Ca3Gd2Co17Ge8 (Amm2)

The starting structure is that of Ca5Ni17Ge8 (Amm2), with the Ca on one of its sites replaced by Gd, and Ni replaced by Co.

VASP relaxed the atoms and the lattice in PBE+U, with PBE PAW potentials (Ca_pv, Co, Ge_d, Gd), a 520 eV cutoff, Gaussian smearing of 0.1 eV, U = 6 eV on Gd f and 7×3×3 k-points along the computed cell's own vectors. The spins are collinear and spin–orbit coupling is left out, so no moment has an orbital part. An atom's moment is the part within a sphere round it, so the atoms' moments needn't add up to the cell's. In a test, such moments on V to Ni lay typically 0.2 to 0.4 μB from measured ordered moments. In a test, a search of spin orders like the one below ended with antiparallel spins for three in four known antiferromagnets, and with parallel ones for seven in eight ferromagnets.

Computing times, on virtual CPUs of a shared Intel Xeon server
Method | k-points | Work | Runs | Total CPU time
PBE+U (VASP) | 7×3×3 | 1 cell of 30 atoms, relaxed | 4 | 57 h
A total includes any relaxation, mostly from another method's geometry, and further runs for band edges, spin states, other properties or references, whose cells and meshes can differ.

The PBE+U formation energy is against the pure elements, each relaxed by the same method, and has no fitted corrections. In a test on known compounds, such values lay typically 0.05 eV per atom from measured enthalpies, and over 0.18 in one case of ten. It doesn't show whether the crystal is stable against other compounds.

Net spin moment of the 30-atom cell: PBE+U gives 3.81 μB
Formation energy: PBE+U gives −0.243 eV/atom
Volume: PBE+U gives 15.21 Å³ per atom

In PBE+U the state given has antiparallel spins that don't cancel, and no gap or one of under 0.1 eV. Its spins started with sizes of 2.5 μB on Co and 7 μB on Gd. The crystal was first relaxed from a start with the spin of Gd opposed to those of the 3d metals, and one other pattern of signs was then tried at that geometry. The first state is the one given. The other had antiparallel spins that don't cancel, with a net moment of 23.63 μB for this cell, and lay 11 meV per atom of Co or Gd above it. An order that wasn't tried may lie lower. The relaxation kept the symmetry of the atoms and their starting spins. Any distortions of under 0.02 Å were then averaged out.

The crystal is orthorhombic (Amm2). Its 30-atom cell in extended XYZ format, in Å:
30
Lattice="4.0106 0 0 0 12.7098 4.475 0 -12.7098 4.475" pbc="T T T"
Ca 0 -2.631 2.592
Ca 0 2.631 2.592
Ca 2.005 0 6.942
Co 0 -4.223 6.922
Co 0 4.223 6.922
Co 0 -5.154 4.695
Co 0 5.154 4.695
Co 0 -2.164 5.709
Co 0 2.164 5.709
Co 2.005 11.279 4.87
Co 2.005 -11.279 4.87
Co 2.005 -2.877 7.229
Co 2.005 2.877 7.229
Co 2.005 -5.427 6.245
Co 2.005 5.427 6.245
Co 2.005 -5.232 3.368
Co 2.005 5.232 3.368
Co 2.005 -1.219 4.292
Co 2.005 1.219 4.292
Co 0 0 0.621
Ge 0 10.539 3.813
Ge 0 -10.539 3.813
Ge 0 6.044 2.353
Ge 0 -6.044 2.353
Ge 2.005 -3.437 4.913
Ge 2.005 3.437 4.913
Ge 0 0 4.677
Ge 2.005 0 2.263
Gd 2.005 7.792 4.59
Gd 2.005 -7.792 4.59

Spin moments in μB, in the same order of atoms:
PBE+U: 0.04 0.04 0.05 −1.01 −1.01 −1.29 −1.29 −0.04 −0.04 −0.82 −0.82 −0.62 −0.62 −0.76 −0.76 −1.01 −1.01 0.31 0.31 −1.25 0.02 0.02 0.01 0.01 0.02 0.02 0.00 0.03 7.00 7.00